Relaxed structures: VGe3

One point defect at a time was put into VGe3: V vacancy; H interstitial. The perfect cell has 32 atoms. Its lattice was held, and the atoms relaxed.

VGe3 (Pm-3n), spin-polarized, relaxed in PBEsol (Quantum ESPRESSO):
{"group": "Pm-3n", "cell": {"a": 5.012}, "sites": [["Ge", "6d", 0, 0.25, 0.5], ["V", "2a", 0, 0, 0]]}

A neutral V vacancy in VGe3 (Pm-3n), 32-atom cell, spin-polarized, relaxed in PBEsol (Quantum ESPRESSO):
{"group": "Im-3", "cell": {"a": 10.023}, "sites": [["Ge", "24g", 0, 0.1249, 0.2516], ["Ge", "24g", 0, 0.3761, 0.2508], ["V", "6b", 0, 0, 0.5], ["V", "8c", 0.25, 0.25, 0.25]]}

A neutral H interstitial in VGe3 (Pm-3n), 32-atom cell, spin-polarized, relaxed in PBEsol (Quantum ESPRESSO):
{"group": "R3", "cell": {"a": 14.175, "c": 8.681}, "sites": [["Ge", "9b", 0.0014, 0.3806, 0.753], ["Ge", "9b", 0.0346, 0.8405, 0.0824], ["Ge", "9b", 0.038, 0.7008, 0.5895], ["Ge", "9b", 0.0425, 0.2089, 0.584], ["Ge", "9b", 0.1259, 0.1243, 0.7471], ["Ge", "9b", 0.1412, 0.004, 0.253], ["Ge", "9b", 0.1627, 0.4525, 0.5757], ["Ge", "9b", 0.1632, 0.7051, 0.0906], ["H", "3a", 0, 0, 0.298], ["V", "3a", 0, 0, 0.4963], ["V", "3a", 0, 0, 0.9816], ["V", "9b", 0.0024, 0.503, 0.9995], ["V", "9b", 0.0028, 0.5021, 0.4971]]}
